Tetragonal YLuGa2O6 from first principles

This crystal was built from LaLuAl2O6 (I-42m; itself made from LaAlO3 by substitution) by replacing La by Y, then replacing Al by Ga.

The geometry is from PBE (VASP, 520 eV cutoff) under symmetry constraints. Values from the machine-learned potential MACE-MPA-0+D3(BJ) follow a separate relaxation.

Computing times, on virtual CPUs of a shared server
Method | k-points | One run
PBE (VASP) | 7×7×7 | 4 min on 1 CPU
MACE-MPA-0+D3(BJ) | n/a | under 1 s on 1 CPU
One run is the wall time to compute the 10-atom cell from scratch, at fixed geometry with those k-points, plus any analysis of its bands, orbitals and charges, which differs between methods.

A machine-learned potential finds that this structure, once disturbed, distorts and gains at least 92 meV per atom. PBE (VASP): With the Lu_3 pseudopotential, Lu's bonds to O and F come out up to about 1% shorter than in all-electron runs with the same functional, and volumes up to 4% smaller.

Property | PBE | MACE-MPA-0+D3(BJ)
Band gap (eV) | 3.74 | n/a
Formation energy (eV/atom) | −2.577 | −2.837
Volume per atom (Å³) | 11.12 | 10.92
Harmonic-mean electron mass (m_e) | 0.985 | n/a

In PBE the gap is nearly direct; the valence edge is mainly O p; the conduction edge is mainly Y d and Lu d. Local-orbital PBE in the program CP2K disagrees on the harmonic-mean electron mass, giving 0.509 m_e.

At 0 K, MACE-MPA-0+D3(BJ) finds it unstable, with imaginary vibration at the zone centre (down to 229i cm⁻¹).

The crystal is tetragonal, I-42m (No. 121), with a = 5.400 Å, c = 7.625 Å. Its sites are O 8i (0.327, 0.327, 0.256), 4c (0, 1/2, 0); Ga 4d (0, 1/2, 1/4); Y 2b (0, 0, 1/2); Lu 2a (0, 0, 0). Y has 8 O at 2.36 to 2.70 Å; Lu has 4 O at 2.28 Å; Ga has 6 O at 1.91 to 2.00 Å.